Crystal record: Hg3S2Te (P3m1)

This crystal was derived from Zn3S2Te (P3m1; itself made from ZnS by substitution) by replacing Zn by Hg.

We optimised the atoms and lattice with plane-wave LDA in VASP, keeping the symmetry. For comparison we relaxed it with the machine-learned potential SevenNet-0 and PBEsol (Quantum ESPRESSO).

Computing times, on virtual CPUs of a shared server
Method | k-points | One run
LDA (VASP) | 7×7×3 | not given
PBEsol (Quantum ESPRESSO) | 7×7×3 | 7 min on 2 CPUs
rSCAN (GPAW) | 7×7×3 | not given
SevenNet-0 | n/a | under 1 s on 1 CPU
One run is the wall time to compute the 6-atom cell from scratch, at fixed geometry with those k-points, plus any analysis of its bands, orbitals and charges, which differs between methods.

The formation energy's elemental references include the S8 molecule.

The crystal is trigonal (P3m1). Its primitive cell in fractional coordinates:
a, b, c = 4.263, 4.263, 10.523 Å; α, β, γ = 90°, 90°, 120°
S 0.6667 0.3333 0.5956
S 0.3333 0.6667 0.9073
Hg 0 0 0.9788
Hg 0.6667 0.3333 0.3585
Hg 0.3333 0.6667 0.6658
Te 0 0 0.244

Property | LDA | SevenNet-0 | PBEsol
Formation energy (eV/atom) | −0.174 | −0.127 | n/a
Volume per atom (Å³) | 27.60 | 30.21 | 28.37
Bulk modulus (GPa) | 57 | 40 | n/a
Highest TO phonon at Γ (cm⁻¹) | 278 | 251 | n/a

It has no band gap in LDA. Local-orbital optB88-vdW in the program SIESTA disagrees on the formation energy, giving −0.342 eV/atom.

At 0 K, LDA finds no imaginary vibration at the zone centre.